Relaxed structures: PdAu2In

In PdAu2In, one Au atom in 16 was replaced by Ni, Pt or Hg. All runs used one cell of 32 atoms, in which the atoms and the lattice relaxed.

PdAu2In (P4/mmm), relaxed in r2SCAN:
{"group": "P4/mmm", "cell": {"a": 4.077, "c": 4.201}, "sites": [["Au", "2e", 0, 0.5, 0.5], ["In", "1c", 0.5, 0.5, 0], ["Pd", "1a", 0, 0, 0]]}

PdAu2In (P4/mmm), relaxed in PBEsol:
{"group": "P4/mmm", "cell": {"a": 4.043, "c": 4.168}, "sites": [["Au", "2e", 0, 0.5, 0.5], ["In", "1c", 0.5, 0.5, 0], ["Pd", "1a", 0, 0, 0]]}

Ni substituting for Au in PdAu2In (P4/mmm), 1 in 16, relaxed in r2SCAN:
{"group": "Fmmm", "cell": {"a": 8.424, "b": 15.982, "c": 16.384}, "sites": [["Au", "4a", 0, 0, 0], ["Au", "8c", 0, 0.25, 0.25], ["Au", "8h", 0, 0.2469, 0], ["Au", "8i", 0, 0, 0.2498], ["Au", "16m", 0, 0.1213, 0.379], ["Au", "16m", 0, 0.1249, 0.1249], ["In", "16k", 0.25, 0.1258, 0.25], ["In", "16o", 0.2424, 0.1209, 0.5], ["Ni", "4b", 0, 0, 0.5], ["Pd", "16j", 0.25, 0.25, 0.124], ["Pd", "16n", 0.2485, 0, 0.3753]]}

Ni substituting for Au in PdAu2In (P4/mmm), 1 in 16, relaxed in PBEsol:
{"group": "Fmmm", "cell": {"a": 8.334, "b": 15.93, "c": 16.219}, "sites": [["Au", "4a", 0, 0, 0], ["Au", "8c", 0, 0.25, 0.25], ["Au", "8h", 0, 0.2474, 0], ["Au", "8i", 0, 0, 0.2498], ["Au", "16m", 0, 0.1218, 0.3783], ["Au", "16m", 0, 0.1249, 0.1248], ["In", "16k", 0.25, 0.1257, 0.25], ["In", "16o", 0.2428, 0.1211, 0.5], ["Ni", "4b", 0, 0, 0.5], ["Pd", "16j", 0.25, 0.25, 0.1239], ["Pd", "16n", 0.2483, 0, 0.3752]]}

Pt substituting for Au in PdAu2In (P4/mmm), 1 in 16, relaxed in r2SCAN:
{"group": "Fmmm", "cell": {"a": 8.413, "b": 16.254, "c": 16.256}, "sites": [["Au", "4b", 0, 0, 0.5], ["Au", "8c", 0, 0.25, 0.25], ["Au", "8h", 0, 0.2486, 0.5], ["Au", "8i", 0, 0, 0.2512], ["Au", "16m", 0, 0.124, 0.1252], ["Au", "16m", 0, 0.1253, 0.376], ["In", "16k", 0.25, 0.1264, 0.25], ["In", "16o", 0.2438, 0.1215, 0], ["Pd", "16j", 0.25, 0.25, 0.1229], ["Pd", "16n", 0.2498, 0, 0.1271], ["Pt", "4a", 0, 0, 0]]}

Pt substituting for Au in PdAu2In (P4/mmm), 1 in 16, relaxed in PBEsol:
{"group": "Fmmm", "cell": {"a": 8.334, "b": 16.102, "c": 16.163}, "sites": [["Au", "4a", 0, 0, 0], ["Au", "8c", 0, 0.25, 0.25], ["Au", "8h", 0, 0.249, 0], ["Au", "8i", 0, 0, 0.249], ["Au", "16m", 0, 0.1242, 0.1253], ["Au", "16m", 0, 0.1251, 0.376], ["In", "16j", 0.25, 0.25, 0.1261], ["In", "16n", 0.2448, 0, 0.378], ["Pd", "16k", 0.25, 0.1233, 0.25], ["Pd", "16o", 0.2497, 0.1267, 0.5], ["Pt", "4b", 0, 0, 0.5]]}

Hg substituting for Au in PdAu2In (P4/mmm), 1 in 16, relaxed in r2SCAN:
{"group": "Fmmm", "cell": {"a": 8.352, "b": 16.357, "c": 16.48}, "sites": [["Au", "4b", 0, 0, 0.5], ["Au", "8c", 0, 0.25, 0.25], ["Au", "8h", 0, 0.249, 0], ["Au", "8i", 0, 0, 0.2479], ["Au", "16m", 0, 0.1255, 0.1259], ["Au", "16m", 0, 0.1263, 0.3752], ["Hg", "4a", 0, 0, 0], ["In", "16j", 0.25, 0.25, 0.1239], ["In", "16n", 0.243, 0, 0.3713], ["Pd", "16k", 0.25, 0.1265, 0.25], ["Pd", "16o", 0.25, 0.1224, 0]]}

Hg substituting for Au in PdAu2In (P4/mmm), 1 in 16, relaxed in PBEsol:
{"group": "Fmmm", "cell": {"a": 8.326, "b": 16.201, "c": 16.28}, "sites": [["Au", "4a", 0, 0, 0], ["Au", "8c", 0, 0.25, 0.25], ["Au", "8h", 0, 0.249, 0.5], ["Au", "8i", 0, 0, 0.2517], ["Au", "16m", 0, 0.1254, 0.3741], ["Au", "16m", 0, 0.126, 0.1248], ["Hg", "4b", 0, 0, 0.5], ["In", "16j", 0.25, 0.25, 0.1239], ["In", "16n", 0.2439, 0, 0.1284], ["Pd", "16k", 0.25, 0.1264, 0.25], ["Pd", "16o", 0.2498, 0.1229, 0]]}
